Crystal record: La2Au2Ga (P4/mbm)

The starting structure is a calculated one from the Alexandria database (agm002213539).

Method
We optimised the atoms and lattice with plane-wave r2SCAN in our DFT code, keeping the symmetry. We then ran the hybrid HSE06 (our DFT code) on the result. For comparison we relaxed it with PBEsol (our DFT code) and the machine-learned potential PET-MAD-S 1.6.

Computing times, on virtual CPUs of a shared AMD EPYC server
Method | k-points | One run
r2SCAN (our DFT code) | 4×4×8 | 82 s on 1 CPU
PBEsol (our DFT code) | 4×4×8 | 44 s on 1 CPU
TASK (VASP) | 4×4×8 | not given
r2SCAN+SOC (our DFT code) | 4×4×8 | 1.7 min on 4 CPUs
HSE06 (our DFT code) | 4×4×8 | 2.5 min on 6 CPUs
PET-MAD-S 1.6 | n/a | under 1 s on 1 CPU
One run is the wall time to compute the 10-atom cell from scratch, at fixed geometry with those k-points, plus any analysis of its bands, orbitals and charges, which differs between methods.

HSE06 tends to make a metal's bands too wide and its moments too large, so a GGA is often nearer to measurement. The density of states is a broadened average over interpolated bands, and can be 20% or more from the value at the Fermi level itself.

Structure
The crystal is tetragonal, P4/mbm (No. 127), with a = 8.014 Å, c = 4.019 Å. Its sites are Ga 2b (0, 0, 1/2); La 4g (0.321, 0.179, 0); Au 4h (0.126, 0.374, 1/2).

Properties
Property | r2SCAN | HSE06 | PBEsol | PET-MAD-S 1.6
Formation energy (eV/atom) | −0.801 | n/a | −0.718 | −0.798
Volume per atom (Å³) | 25.81 | n/a | 24.79 | 25.78
Bulk modulus (GPa) | n/a | n/a | 76 | 68
Density of states at E_F (states/eV per atom) | 0.70 | 0.62 | 0.72 | n/a
Shear modulus (GPa) | n/a | n/a | 23 | 16
Debye temperature from elasticity (K) | n/a | n/a | 174 | 149
Highest phonon at Γ (cm⁻¹) | n/a | n/a | 147 | 142

It has no band gap in r2SCAN, and the states at the Fermi level are mainly La d and Ga p. It has none in HSE06 either. r2SCAN in the program GPAW has no result, as it didn't converge within the allowed steps. PBEsol in the program GPAW has no result, as it didn't converge within the allowed steps.

Stability
At 0 K, PBEsol finds no imaginary vibration at the zone centre.